Relaxed structures: Pd6CuAs

In Pd6CuAs, one Cu atom in 4 was replaced by Zn or Au. All runs used one cell of 32 atoms, in which the atoms and the lattice relaxed.

Pd6CuAs (C2/m), relaxed in r2SCAN:
{"group": "C2/m", "cell": {"a": 5.797, "b": 5.795, "c": 7.486, "beta": 112.76}, "sites": [["As", "2b", 0, 0.5, 0], ["Cu", "2a", 0, 0, 0], ["Pd", "4i", 0.2486, 0.5, 0.4974], ["Pd", "8j", 0.1372, 0.25, 0.7744]]}

Pd6CuAs (C2/m), relaxed in PBEsol:
{"group": "C2/m", "cell": {"a": 5.708, "b": 5.709, "c": 7.512, "beta": 112.31}, "sites": [["As", "2b", 0, 0.5, 0], ["Cu", "2a", 0, 0, 0], ["Pd", "4i", 0.2489, 0.5, 0.4978], ["Pd", "8j", 0.1363, 0.25, 0.7727]]}

Pd6CuAs (C2/m), relaxed in HSE06:
{"group": "C2/m", "cell": {"a": 5.877, "b": 5.873, "c": 7.329, "beta": 113.62}, "sites": [["As", "2b", 0, 0.5, 0], ["Cu", "2a", 0, 0, 0], ["Pd", "4i", 0.2478, 0.5, 0.4959], ["Pd", "8j", 0.1384, 0.25, 0.7768]]}

Pd6CuAs (C2/m), relaxed in HSEsol:
{"group": "C2/m", "cell": {"a": 5.799, "b": 5.796, "c": 7.271, "beta": 113.48}, "sites": [["As", "2b", 0, 0.5, 0], ["Cu", "2a", 0, 0, 0], ["Pd", "4i", 0.2479, 0.5, 0.4961], ["Pd", "8j", 0.138, 0.25, 0.7761]]}

Zn substituting for Cu in Pd6CuAs (C2/m), 1 in 4, relaxed in r2SCAN:
{"group": "C2/m", "cell": {"a": 11.638, "b": 11.64, "c": 7.465, "beta": 112.93}, "sites": [["As", "4g", 0, 0.2545, 0], ["As", "4i", 0.2453, 0.5, 0.9999], ["Cu", "2b", 0, 0.5, 0], ["Cu", "4e", 0.25, 0.25, 0], ["Pd", "4i", 0.1251, 0, 0.5024], ["Pd", "4i", 0.1264, 0.5, 0.5033], ["Pd", "8j", 0.0684, 0.3747, 0.7723], ["Pd", "8j", 0.0688, 0.1245, 0.7763], ["Pd", "8j", 0.1241, 0.2495, 0.4965], ["Pd", "8j", 0.1807, 0.1246, 0.224], ["Pd", "8j", 0.1822, 0.3748, 0.2274], ["Zn", "2a", 0, 0, 0]]}

Zn substituting for Cu in Pd6CuAs (C2/m), 1 in 4, relaxed in PBEsol:
{"group": "C2/m", "cell": {"a": 11.47, "b": 11.475, "c": 7.484, "beta": 112.53}, "sites": [["As", "4g", 0, 0.2547, 0], ["As", "4i", 0.2452, 0.5, 0], ["Cu", "2b", 0, 0.5, 0], ["Cu", "4e", 0.25, 0.25, 0], ["Pd", "4i", 0.1249, 0, 0.5017], ["Pd", "4i", 0.1263, 0.5, 0.503], ["Pd", "8j", 0.0679, 0.3748, 0.7706], ["Pd", "8j", 0.0686, 0.1247, 0.7747], ["Pd", "8j", 0.1242, 0.2494, 0.4969], ["Pd", "8j", 0.1812, 0.1248, 0.2255], ["Pd", "8j", 0.1826, 0.3748, 0.2292], ["Zn", "2a", 0, 0, 0]]}

Zn substituting for Cu in Pd6CuAs (C2/m), 1 in 4, relaxed in HSE06:
{"group": "C2/m", "cell": {"a": 11.795, "b": 11.793, "c": 7.314, "beta": 113.76}, "sites": [["As", "4g", 0, 0.2541, 0], ["As", "4i", 0.2458, 0.5, 0.9998], ["Cu", "2b", 0, 0.5, 0], ["Cu", "4e", 0.25, 0.25, 0], ["Pd", "4i", 0.126, 0, 0.5048], ["Pd", "4i", 0.1264, 0.5, 0.5045], ["Pd", "8j", 0.0689, 0.1243, 0.7781], ["Pd", "8j", 0.0691, 0.3748, 0.7752], ["Pd", "8j", 0.1237, 0.2497, 0.4951], ["Pd", "8j", 0.1799, 0.1244, 0.2222], ["Pd", "8j", 0.1814, 0.3747, 0.2245], ["Zn", "2a", 0, 0, 0]]}

Zn substituting for Cu in Pd6CuAs (C2/m), 1 in 4, relaxed in HSEsol:
{"group": "C2/m", "cell": {"a": 11.633, "b": 11.632, "c": 7.262, "beta": 113.59}, "sites": [["As", "4g", 0, 0.254, 0], ["As", "4i", 0.2459, 0.5, 0.9998], ["Cu", "2b", 0, 0.5, 0], ["Cu", "4e", 0.25, 0.25, 0], ["Pd", "4i", 0.1259, 0, 0.5045], ["Pd", "4i", 0.1265, 0.5, 0.5045], ["Pd", "8j", 0.0688, 0.1244, 0.7774], ["Pd", "8j", 0.0689, 0.3748, 0.7744], ["Pd", "8j", 0.1237, 0.2497, 0.4952], ["Pd", "8j", 0.1802, 0.1245, 0.2229], ["Pd", "8j", 0.1817, 0.3747, 0.2254], ["Zn", "2a", 0, 0, 0]]}

Au substituting for Cu in Pd6CuAs (C2/m), 1 in 4, relaxed in r2SCAN:
{"group": "C2/m", "cell": {"a": 11.781, "b": 11.748, "c": 7.426, "beta": 113.37}, "sites": [["As", "4g", 0, 0.2531, 0], ["As", "4i", 0.247, 0.5, 0], ["Au", "2a", 0, 0, 0], ["Cu", "2b", 0, 0.5, 0], ["Cu", "4e", 0.25, 0.25, 0], ["Pd", "4i", 0.1243, 0.5, 0.5013], ["Pd", "4i", 0.1259, 0, 0.4976], ["Pd", "8j", 0.0683, 0.3753, 0.7751], ["Pd", "8j", 0.0718, 0.1286, 0.7669], ["Pd", "8j", 0.1237, 0.2509, 0.4951], ["Pd", "8j", 0.1815, 0.3757, 0.2264], ["Pd", "8j", 0.1874, 0.1294, 0.2313]]}

Au substituting for Cu in Pd6CuAs (C2/m), 1 in 4, relaxed in PBEsol:
{"group": "C2/m", "cell": {"a": 11.539, "b": 11.522, "c": 7.501, "beta": 112.61}, "sites": [["As", "4g", 0, 0.2527, 0], ["As", "4i", 0.2473, 0.5, 0.9998], ["Au", "2a", 0, 0, 0], ["Cu", "2b", 0, 0.5, 0], ["Cu", "4e", 0.25, 0.25, 0], ["Pd", "4i", 0.1241, 0.5, 0.501], ["Pd", "4i", 0.126, 0, 0.4983], ["Pd", "8j", 0.0678, 0.3753, 0.7732], ["Pd", "8j", 0.0706, 0.1284, 0.7647], ["Pd", "8j", 0.124, 0.251, 0.496], ["Pd", "8j", 0.1818, 0.3757, 0.228], ["Pd", "8j", 0.1876, 0.129, 0.2337]]}

Au substituting for Cu in Pd6CuAs (C2/m), 1 in 4, relaxed in HSE06:
{"group": "C2/m", "cell": {"a": 11.947, "b": 11.917, "c": 7.259, "beta": 114.31}, "sites": [["As", "4g", 0, 0.2521, 0], ["As", "4i", 0.2481, 0.5, 0.0005], ["Au", "2a", 0, 0, 0], ["Cu", "2b", 0, 0.5, 0], ["Cu", "4e", 0.25, 0.25, 0], ["Pd", "4i", 0.1247, 0.5, 0.5029], ["Pd", "4i", 0.1259, 0, 0.4978], ["Pd", "8j", 0.069, 0.3752, 0.7775], ["Pd", "8j", 0.0726, 0.1284, 0.7698], ["Pd", "8j", 0.1233, 0.2508, 0.4939], ["Pd", "8j", 0.1811, 0.3759, 0.2244], ["Pd", "8j", 0.1864, 0.1295, 0.2282]]}

Au substituting for Cu in Pd6CuAs (C2/m), 1 in 4, relaxed in HSEsol:
{"group": "C2/m", "cell": {"a": 11.8, "b": 11.77, "c": 7.192, "beta": 114.23}, "sites": [["As", "4g", 0, 0.2518, 0], ["As", "4i", 0.2483, 0.5, 0.0004], ["Au", "2a", 0, 0, 0], ["Cu", "2b", 0, 0.5, 0], ["Cu", "4e", 0.25, 0.25, 0], ["Pd", "4i", 0.1246, 0.5, 0.5027], ["Pd", "4i", 0.1258, 0, 0.4975], ["Pd", "8j", 0.0688, 0.3752, 0.777], ["Pd", "8j", 0.0725, 0.1284, 0.769], ["Pd", "8j", 0.1233, 0.2508, 0.494], ["Pd", "8j", 0.1812, 0.3759, 0.2249], ["Pd", "8j", 0.1867, 0.1296, 0.229]]}
